Relaxed structures: In5AlAs4Sb2

In In5AlAs4Sb2, one In atom in 15 (site 2 of 5) was replaced by Zn, Sn or Pb. All runs used one cell of 36 atoms, in which the atoms and the lattice relaxed.

In5AlAs4Sb2 (P3m1), relaxed in GAM (VASP):
{"group": "P3m1", "cell": {"a": 4.483, "c": 22.224}, "sites": [["Al", "1a", 0, 0, 0.8254], ["As", "1a", 0, 0, 0.3861], ["As", "1a", 0, 0, 0.7126], ["As", "1c", "2/3", "1/3", 0.5495], ["As", "1c", "2/3", "1/3", 0.8579], ["In", "1a", 0, 0, 0.163], ["In", "1a", 0, 0, 0.5094], ["In", "1c", "2/3", "1/3", 0.3463], ["In", "1c", "2/3", "1/3", 0.6722], ["In", "1c", "2/3", "1/3", 0.9803], ["Sb", "1a", 0, 0, 0.0324], ["Sb", "1c", "2/3", "1/3", 0.2141]]}

Zn substituting for In (site 2 of 5) in In5AlAs4Sb2 (P3m1), 1 in 15, relaxed in r2SCAN (our DFT code):
{"group": "P31m", "cell": {"a": 7.483, "c": 21.649}, "sites": [["Al", "1a", 0, 0, 0.8241], ["Al", "2b", "1/3", "2/3", 0.8232], ["As", "1a", 0, 0, 0.3947], ["As", "1a", 0, 0, 0.7114], ["As", "2b", "1/3", "2/3", 0.3881], ["As", "2b", "1/3", "2/3", 0.7101], ["As", "3c", 0, 0.6661, 0.8565], ["As", "3c", 0, 0.6833, 0.5462], ["In", "1a", 0, 0, 0.1624], ["In", "2b", "1/3", "2/3", 0.1641], ["In", "2b", "1/3", "2/3", 0.5119], ["In", "3c", 0, 0.6654, 0.9782], ["In", "3c", 0, 0.668, 0.6675], ["In", "3c", 0, 0.6725, 0.3503], ["Sb", "1a", 0, 0, 0.0326], ["Sb", "2b", "1/3", "2/3", 0.0339], ["Sb", "3c", 0, 0.6682, 0.2177], ["Zn", "1a", 0, 0, 0.5102]]}

Zn substituting for In (site 2 of 5) in In5AlAs4Sb2 (P3m1), 1 in 15, relaxed in PBEsol (our DFT code):
{"group": "P31m", "cell": {"a": 7.45, "c": 21.59}, "sites": [["Al", "1a", 0, 0, 0.1754], ["Al", "2b", "1/3", "2/3", 0.1765], ["As", "1a", 0, 0, 0.2886], ["As", "1a", 0, 0, 0.6047], ["As", "2b", "1/3", "2/3", 0.2901], ["As", "2b", "1/3", "2/3", 0.6118], ["As", "3c", 0, 0.666, 0.1438], ["As", "3c", 0, 0.6844, 0.454], ["In", "1a", 0, 0, 0.8381], ["In", "2b", "1/3", "2/3", 0.4881], ["In", "2b", "1/3", "2/3", 0.8359], ["In", "3c", 0, 0.6651, 0.0223], ["In", "3c", 0, 0.6681, 0.3326], ["In", "3c", 0, 0.6727, 0.6494], ["Sb", "1a", 0, 0, 0.9678], ["Sb", "2b", "1/3", "2/3", 0.966], ["Sb", "3c", 0, 0.6686, 0.7819], ["Zn", "1a", 0, 0, 0.4898]]}

Zn substituting for In (site 2 of 5) in In5AlAs4Sb2 (P3m1), 1 in 15, relaxed in GAM (VASP):
{"group": "P31m", "cell": {"a": 7.705, "c": 22.293}, "sites": [["Al", "1a", 0, 0, 0.8238], ["Al", "2b", "1/3", "2/3", 0.8232], ["As", "1a", 0, 0, 0.3935], ["As", "1a", 0, 0, 0.7122], ["As", "2b", "1/3", "2/3", 0.388], ["As", "2b", "1/3", "2/3", 0.7113], ["As", "3c", 0, 0.6663, 0.8567], ["As", "3c", 0, 0.681, 0.5476], ["In", "1a", 0, 0, 0.1625], ["In", "2b", "1/3", "2/3", 0.1634], ["In", "2b", "1/3", "2/3", 0.5119], ["In", "3c", 0, 0.6661, 0.9781], ["In", "3c", 0, 0.6676, 0.6687], ["In", "3c", 0, 0.6719, 0.35], ["Sb", "1a", 0, 0, 0.0319], ["Sb", "2b", "1/3", "2/3", 0.0325], ["Sb", "3c", 0, 0.6675, 0.2164], ["Zn", "1a", 0, 0, 0.5103]]}

Zn substituting for In (site 2 of 5) in In5AlAs4Sb2 (P3m1), 1 in 15, relaxed in HSE06 (our DFT code):
{"group": "P31m", "cell": {"a": 7.49, "c": 21.628}, "sites": [["Al", "1a", 0, 0, 0.8239], ["Al", "2b", "1/3", "2/3", 0.8233], ["As", "1a", 0, 0, 0.3936], ["As", "1a", 0, 0, 0.711], ["As", "2b", "1/3", "2/3", 0.3879], ["As", "2b", "1/3", "2/3", 0.71], ["As", "3c", 0, 0.6663, 0.8569], ["As", "3c", 0, 0.6813, 0.5461], ["In", "1a", 0, 0, 0.1621], ["In", "2b", "1/3", "2/3", 0.1633], ["In", "2b", "1/3", "2/3", 0.5124], ["In", "3c", 0, 0.6658, 0.9783], ["In", "3c", 0, 0.6676, 0.6675], ["In", "3c", 0, 0.6719, 0.3506], ["Sb", "1a", 0, 0, 0.0329], ["Sb", "2b", "1/3", "2/3", 0.0338], ["Sb", "3c", 0, 0.6678, 0.2176], ["Zn", "1a", 0, 0, 0.5107]]}

Sn substituting for In (site 2 of 5) in In5AlAs4Sb2 (P3m1), 1 in 15, relaxed in r2SCAN (our DFT code):
{"group": "P31m", "cell": {"a": 7.595, "c": 21.529}, "sites": [["Al", "1a", 0, 0, 0.1727], ["Al", "2b", "1/3", "2/3", 0.173], ["As", "1a", 0, 0, 0.2881], ["As", "1a", 0, 0, 0.6143], ["As", "2b", "1/3", "2/3", 0.2883], ["As", "2b", "1/3", "2/3", 0.6151], ["As", "3c", 0, 0.3337, 0.1424], ["As", "3c", 0, 0.3371, 0.4508], ["In", "1a", 0, 0, 0.8378], ["In", "2b", "1/3", "2/3", 0.4925], ["In", "2b", "1/3", "2/3", 0.8368], ["In", "3c", 0, 0.3332, 0.3262], ["In", "3c", 0, 0.3339, 0.0191], ["In", "3c", 0, 0.3348, 0.6544], ["Sb", "1a", 0, 0, 0.9683], ["Sb", "2b", "1/3", "2/3", 0.9675], ["Sb", "3c", 0, 0.3323, 0.7858], ["Sn", "1a", 0, 0, 0.4898]]}

Sn substituting for In (site 2 of 5) in In5AlAs4Sb2 (P3m1), 1 in 15, relaxed in PBEsol (our DFT code):
{"group": "P31m", "cell": {"a": 7.565, "c": 21.416}, "sites": [["Al", "1a", 0, 0, 0.8281], ["Al", "2b", "1/3", "2/3", 0.8276], ["As", "1a", 0, 0, 0.3852], ["As", "1a", 0, 0, 0.7121], ["As", "2b", "1/3", "2/3", 0.3847], ["As", "2b", "1/3", "2/3", 0.7116], ["As", "3c", 0, 0.6632, 0.5493], ["As", "3c", 0, 0.6662, 0.8574], ["In", "1a", 0, 0, 0.1619], ["In", "2b", "1/3", "2/3", 0.1632], ["In", "2b", "1/3", "2/3", 0.5075], ["In", "3c", 0, 0.6651, 0.3456], ["In", "3c", 0, 0.6659, 0.9808], ["In", "3c", 0, 0.6671, 0.6741], ["Sb", "1a", 0, 0, 0.0315], ["Sb", "2b", "1/3", "2/3", 0.0325], ["Sb", "3c", 0, 0.6678, 0.2141], ["Sn", "1a", 0, 0, 0.51]]}

Sn substituting for In (site 2 of 5) in In5AlAs4Sb2 (P3m1), 1 in 15, relaxed in GAM (VASP):
{"group": "P31m", "cell": {"a": 7.804, "c": 22.131}, "sites": [["Al", "1a", 0, 0, 0.8274], ["Al", "2b", "1/3", "2/3", 0.8269], ["As", "1a", 0, 0, 0.3851], ["As", "1a", 0, 0, 0.7132], ["As", "2b", "1/3", "2/3", 0.3847], ["As", "2b", "1/3", "2/3", 0.7126], ["As", "3c", 0, 0.3337, 0.8582], ["As", "3c", 0, 0.3352, 0.5496], ["In", "1a", 0, 0, 0.1623], ["In", "2b", "1/3", "2/3", 0.1631], ["In", "2b", "1/3", "2/3", 0.5074], ["In", "3c", 0, 0.3328, 0.6745], ["In", "3c", 0, 0.3339, 0.9816], ["In", "3c", 0, 0.3355, 0.3447], ["Sb", "1a", 0, 0, 0.0315], ["Sb", "2b", "1/3", "2/3", 0.032], ["Sb", "3c", 0, 0.3327, 0.213], ["Sn", "1a", 0, 0, 0.5093]]}

Sn substituting for In (site 2 of 5) in In5AlAs4Sb2 (P3m1), 1 in 15, relaxed in HSE06 (our DFT code):
{"group": "P31m", "cell": {"a": 7.584, "c": 21.552}, "sites": [["Al", "1a", 0, 0, 0.8274], ["Al", "2b", "1/3", "2/3", 0.8275], ["As", "1a", 0, 0, 0.3846], ["As", "1a", 0, 0, 0.7121], ["As", "2b", "1/3", "2/3", 0.3846], ["As", "2b", "1/3", "2/3", 0.7123], ["As", "3c", 0, 0.6626, 0.5495], ["As", "3c", 0, 0.6666, 0.8583], ["In", "1a", 0, 0, 0.1627], ["In", "2b", "1/3", "2/3", 0.1628], ["In", "2b", "1/3", "2/3", 0.5073], ["In", "3c", 0, 0.6649, 0.3449], ["In", "3c", 0, 0.6664, 0.6737], ["In", "3c", 0, 0.6667, 0.9814], ["Sb", "1a", 0, 0, 0.0324], ["Sb", "2b", "1/3", "2/3", 0.0325], ["Sb", "3c", 0, 0.6668, 0.2139], ["Sn", "1a", 0, 0, 0.5094]]}

Pb substituting for In (site 2 of 5) in In5AlAs4Sb2 (P3m1), 1 in 15, relaxed in r2SCAN (our DFT code):
{"group": "P31m", "cell": {"a": 7.598, "c": 21.63}, "sites": [["Al", "1a", 0, 0, 0.8261], ["Al", "2b", "1/3", "2/3", 0.8276], ["As", "1a", 0, 0, 0.3812], ["As", "1a", 0, 0, 0.7113], ["As", "2b", "1/3", "2/3", 0.3848], ["As", "2b", "1/3", "2/3", 0.7135], ["As", "3c", 0, 0.6501, 0.5508], ["As", "3c", 0, 0.6674, 0.8583], ["In", "1a", 0, 0, 0.1637], ["In", "2b", "1/3", "2/3", 0.1621], ["In", "2b", "1/3", "2/3", 0.5073], ["In", "3c", 0, 0.6641, 0.6737], ["In", "3c", 0, 0.6642, 0.3446], ["In", "3c", 0, 0.6679, 0.9813], ["Pb", "1a", 0, 0, 0.5104], ["Sb", "1a", 0, 0, 0.0333], ["Sb", "2b", "1/3", "2/3", 0.0319], ["Sb", "3c", 0, 0.6653, 0.2135]]}

Pb substituting for In (site 2 of 5) in In5AlAs4Sb2 (P3m1), 1 in 15, relaxed in PBEsol (our DFT code):
{"group": "P31m", "cell": {"a": 7.573, "c": 21.479}, "sites": [["Al", "1a", 0, 0, 0.1728], ["Al", "2b", "1/3", "2/3", 0.1716], ["As", "1a", 0, 0, 0.2887], ["As", "1a", 0, 0, 0.6184], ["As", "2b", "1/3", "2/3", 0.2869], ["As", "2b", "1/3", "2/3", 0.6154], ["As", "3c", 0, 0.6518, 0.4492], ["As", "3c", 0, 0.6671, 0.1423], ["In", "1a", 0, 0, 0.8371], ["In", "2b", "1/3", "2/3", 0.4926], ["In", "2b", "1/3", "2/3", 0.8381], ["In", "3c", 0, 0.6643, 0.655], ["In", "3c", 0, 0.6647, 0.3253], ["In", "3c", 0, 0.6675, 0.0195], ["Pb", "1a", 0, 0, 0.4893], ["Sb", "1a", 0, 0, 0.9674], ["Sb", "2b", "1/3", "2/3", 0.9683], ["Sb", "3c", 0, 0.6659, 0.7865]]}

Pb substituting for In (site 2 of 5) in In5AlAs4Sb2 (P3m1), 1 in 15, relaxed in GAM (VASP):
{"group": "P31m", "cell": {"a": 7.815, "c": 22.211}, "sites": [["Al", "1a", 0, 0, 0.1737], ["Al", "2b", "1/3", "2/3", 0.1723], ["As", "1a", 0, 0, 0.2877], ["As", "1a", 0, 0, 0.6192], ["As", "2b", "1/3", "2/3", 0.2857], ["As", "2b", "1/3", "2/3", 0.6153], ["As", "3c", 0, 0.3329, 0.1415], ["As", "3c", 0, 0.3483, 0.4488], ["In", "1a", 0, 0, 0.8371], ["In", "2b", "1/3", "2/3", 0.4924], ["In", "2b", "1/3", "2/3", 0.8379], ["In", "3c", 0, 0.3327, 0.0186], ["In", "3c", 0, 0.3357, 0.325], ["In", "3c", 0, 0.336, 0.656], ["Pb", "1a", 0, 0, 0.4901], ["Sb", "1a", 0, 0, 0.9678], ["Sb", "2b", "1/3", "2/3", 0.9685], ["Sb", "3c", 0, 0.334, 0.7877]]}

Pb substituting for In (site 2 of 5) in In5AlAs4Sb2 (P3m1), 1 in 15, relaxed in HSE06 (our DFT code):
{"group": "P31m", "cell": {"a": 7.595, "c": 21.598}, "sites": [["Al", "1a", 0, 0, 0.1732], ["Al", "2b", "1/3", "2/3", 0.1718], ["As", "1a", 0, 0, 0.2884], ["As", "1a", 0, 0, 0.6194], ["As", "2b", "1/3", "2/3", 0.2863], ["As", "2b", "1/3", "2/3", 0.6154], ["As", "3c", 0, 0.3327, 0.1411], ["As", "3c", 0, 0.3483, 0.4492], ["In", "1a", 0, 0, 0.8364], ["In", "2b", "1/3", "2/3", 0.4928], ["In", "2b", "1/3", "2/3", 0.838], ["In", "3c", 0, 0.3322, 0.0178], ["In", "3c", 0, 0.3358, 0.326], ["In", "3c", 0, 0.3361, 0.6565], ["Pb", "1a", 0, 0, 0.4905], ["Sb", "1a", 0, 0, 0.9668], ["Sb", "2b", "1/3", "2/3", 0.9682], ["Sb", "3c", 0, 0.3346, 0.7872]]}
